Crystal record: TmNdMn5Sn (Cmcm)

The starting structure is that of Nd2Zn5Sn (Cmcm), with the Nd on one of its sites replaced by Tm, and Zn replaced by Mn.

VASP relaxed the atoms and the lattice in PBE, with PBE PAW potentials (Mn_pv, Sn_d, Nd_3, Tm_3), a 520 eV cutoff, Gaussian smearing of 0.1 eV and 7×7×3 k-points along the computed cell's own vectors. The spins are collinear and spin–orbit coupling is left out, so no moment has an orbital part. An atom's moment is the part within a sphere round it, so the atoms' moments needn't add up to the cell's. In a test, such moments on V to Ni lay typically 0.2 to 0.4 μB from measured ordered moments. In a test, a search of spin orders like the one below ended with antiparallel spins for three in four known antiferromagnets, and with parallel ones for seven in eight ferromagnets.

Computing times, on virtual CPUs of a shared server
Method | k-points | Work | Runs | Total CPU time
PBE (VASP) | 7×7×3 | 1 cell of 16 atoms, relaxed | 7 | 31 h
A total includes any relaxation, mostly from another method's geometry, and further runs for band edges, spin states, other properties or references, whose cells and meshes can differ.

The 4f electrons of Nd are frozen in the core, as in Nd³⁺, so no computed moment includes theirs. By Hund's rules the free ion has 3.27 μB, from spin and orbit together, and a crystal's field can lower that. The 4f electrons of Tm are frozen in the core, as in Tm³⁺, so no computed moment includes theirs. By Hund's rules the free ion has 7 μB, from spin and orbit together, and a crystal's field can lower that. The PBE formation energy is against the pure elements, each relaxed by the same method, and has no fitted corrections. In a test on known compounds, such values lay typically 0.05 eV per atom from measured enthalpies, and over 0.18 in one case of ten.

The crystal is orthorhombic (Cmcm). Its 16-atom cell in extended XYZ format, in Å:
16
Lattice="2.0159 -8.0174 0 2.0159 8.0174 0 0 0 9.2443" pbc="T T T"
Mn 2.016 -5.197 8.169
Mn 2.016 5.197 1.075
Mn 2.016 -5.197 5.697
Mn 2.016 5.197 3.547
Mn 2.016 -2.86 9.16
Mn 2.016 2.86 0.084
Mn 2.016 -2.86 4.706
Mn 2.016 2.86 4.538
Mn 2.016 1.734 6.933
Mn 2.016 -1.734 2.311
Sn 2.016 -0.874 6.933
Sn 2.016 0.874 2.311
Nd 2.016 4.775 6.933
Nd 2.016 -4.775 2.311
Tm 0 0 0
Tm 0 0 4.622

Spin moments in μB, without the 4f electrons of Nd and Tm, in the same order of atoms:
PBE: −1.98 −1.98 −1.98 −1.98 2.43 2.43 2.43 2.43 3.07 3.07 −0.10 −0.10 −0.04 −0.04 −0.13 −0.13

Property | Method and value
Net spin moment of the 16-atom cell, without the 4f electrons of Nd and Tm | PBE gives 7.56 μB
Formation energy | PBE gives 0.070 eV/atom
Volume | PBE gives 18.68 Å³ per atom

In PBE the state given has antiparallel spins that don't cancel, and no gap or one of under 0.1 eV. Its spins started with sizes of 4 μB on Mn. The crystal was first relaxed from a start with parallel spins, and two other patterns of signs were then tried at that geometry. The first state is the one given. The nearest other had antiparallel spins that cancel, and lay 13 meV per atom of Mn above it. An order that wasn't tried may lie lower. The relaxation kept the symmetry of the atoms and their starting spins. Any distortions of under 0.02 Å were then averaged out.

As the formation energy is positive, the crystal is unstable against its elements in this method.